Computed properties of BeZnI3Br (P1)

This crystal was derived from BeZnI4 (I222) by replacing 25% of the I by Br in an ordered pattern.

How was it computed?
Structure relaxed by HSE06+D3 in the program VASP. Relaxed separately: r2SCAN+D3(BJ) (our DFT code) and the machine-learned potential SevenNet-l3i5+D3(BJ).

Computing times, on virtual CPUs of a shared AMD EPYC server
Method | k-points | One run
HSE06+D3 (VASP) | 2×2×2 | not given
r2SCAN+D3(BJ) (our DFT code) | 6×6×6 | 3.2 min on 1 CPU
LAK (VASP) | 6×6×6 | not given
TASK (GPAW) | 6×6×6 | not given
HISS+SOC (our DFT code) | 3×3×3 | 4.8 min on 2 CPUs
HSE06+BSE (VASP) | 5×5×5 | not given
SevenNet-l3i5+D3(BJ) | n/a | under 1 s on 1 CPU
One run is the wall time to compute the 6-atom cell from scratch, at fixed geometry with those k-points, plus any analysis of its bands, orbitals and charges, which differs between methods. Semilocal runs correct the energies, forces and stresses of HSE06+D3 (VASP) for a coarse k-mesh, and a single run's time leaves them out. The time of a method with +BSE in its name includes its semilocal bands and screening, but not the run whose gap it borrows.

Spin-orbit coupling is left out of the properties listed below, though the crystal holds I. The formation energy's elemental references include the Br2 molecule and the I2 molecule. HSE06+D3 (VASP): In tests on layered crystals, this functional mostly had a layer's own lattice within 1%, but put the layers 2 to 3% too far apart. The HSE06+D3 k-mesh is coarse, which can put its gap about 0.1 eV off.

What does the calculation predict?
Property | HSE06+D3 | r2SCAN+D3(BJ) | SevenNet-l3i5+D3(BJ)
Band gap (eV) | 4.62 | 3.81 | n/a
Formation energy (eV/atom) | n/a | −0.962 | −0.879
Volume per atom (Å³) | 37.39 | 35.04 | 32.49
Bulk modulus (GPa) | n/a | n/a | 10
Harmonic-mean electron mass (m_e) | n/a | 0.833 | n/a

In HSE06+D3 the gap is indirect; the valence edge is mainly I p; the conduction edge is mainly Zn s and I p. TASK in the program GPAW disagrees on the harmonic-mean electron mass, giving 1.125 m_e. Excitons were added by the Bethe-Salpeter equation (HSE06+BSE, in VASP), on PBEsol bands moved rigidly to the gap of HSE06+D3. In tests, such excitons' binding energies lay up to 35% above those of published calculations. The ions are held still. In a polar crystal their screening weakens the real binding, at times severalfold if it is well under 1 eV. The equation's k-mesh and limited bands can put its refractive index 5% off, or 10% near the absorption edge. HSE06's gap is often 1 to 3 eV too narrow in a wide-gap crystal, and about 1 eV in a thin film, which puts the excitons too low by as much, and an index up to 15% too high. In HSE06+BSE, the lowest direct exciton's binding energy is 1.10 eV, the lowest bright exciton's energy is 3.66 eV and the mean refractive index at 589 nm is 2.09. The binding energy counts from the smallest direct gap, and that exciton is dark or weak.

What is known of its stability?
At 0 K, HSE06+D3 finds no imaginary vibration at the zone centre.

Where are the atoms?
{"space_group": "P1 (No. 1)", "abc_angstrom": [6.134, 6.302, 7.235], "angles": [115.18, 114.27, 91.07], "sites": [["Be", "1a", 0.0102, 0.4971, 0.0071], ["Zn", "1a", 0.9981, 0.0008, 0.9981], ["Br", "1a", 0.308, 0.3841, 0.2113], ["I", "1a", 0.9116, 0.8467, 0.2494], ["I", "1a", 0.6552, 0.156, 0.7649], ["I", "1a", 0.1168, 0.6152, 0.7693]]}